Computed properties of Pb3BeSSe3 (Cm)

This crystal was derived from Pb3CdSSe3 (Cm; itself made from PbSe by substitution) by replacing Cd by Be.

Our DFT code relaxed the cell in HSE06, with our DFT code's soft PAW datasets, plane waves to 420 eV, Gaussian smearing of 0.02 eV, and energies, forces and stresses corrected to twice the k-points along each axis by r2SCAN's change. A copy was also relaxed with r2SCAN (our DFT code).

Computing times, on virtual CPUs of a shared AMD EPYC server
Method | k-points | One run
HSE06 (our DFT code) | 4×4×2 | 2.6 min on 1 CPU
r2SCAN (our DFT code) | 6×6×3 | 1.7 min on 1 CPU
rSCAN (VASP) | 6×6×3 | not given
HISS (our DFT code) | 4×4×2 | 3.4 min on 1 CPU
One run is the wall time to compute the 8-atom cell from scratch, at fixed geometry with those k-points, plus any analysis of its bands, orbitals and charges, which differs between methods. Semilocal runs correct the energies, forces and stresses of HSE06 (our DFT code) and HISS (our DFT code) for a coarse k-mesh, and a single run's time leaves them out.

An atom moved by 1.0 Å as the cell relaxed, so its bonds may not be those that it was built with. The cell's proportions changed by 24% as it relaxed. Spin-orbit coupling is left out of the properties listed below, though the crystal holds Pb. The formation energy's elemental references include the S8 molecule. The HSE06 k-mesh is coarse, which can put its gap about 0.05 eV off.

The crystal is monoclinic (Cm). Its primitive cell in JSON:
{"lattice_angstrom": [[8.1598, -2.0077, -0.3503], [8.1598, 2.0077, -0.3503], [-1.8582, 0.0, 6.9127]], "species": ["S", "Se", "Se", "Se", "Be", "Pb", "Pb", "Pb"], "fractional": [[0.6443, 0.6443, 0.8482], [0.1747, 0.1747, 0.4683], [0.3319, 0.3319, 0.0131], [0.9202, 0.9202, 0.5948], [0.1998, 0.1998, 0.7929], [0.9503, 0.9503, 0.9946], [0.5262, 0.5262, 0.4948], [0.7527, 0.7527, 0.2934]]}

Property | HSE06 | r2SCAN
Band gap (eV) | 1.48 | 1.25
Formation energy (eV/atom) | −0.564 | −0.630
Volume per atom (Å³) | 27.99 | 27.81
Bulk modulus (GPa) | 25 | 27

In HSE06 the gap is indirect. SG4 typically makes a semiconductor's gap 1.2 eV too narrow. SG4 in the program VASP disagrees on the band gap, giving 0.69 eV. PBEsol in our DFT code disagrees on the band gap, giving 0.73 eV.

At 0 K, PBEsol in our DFT code finds no imaginary vibration at the zone centre.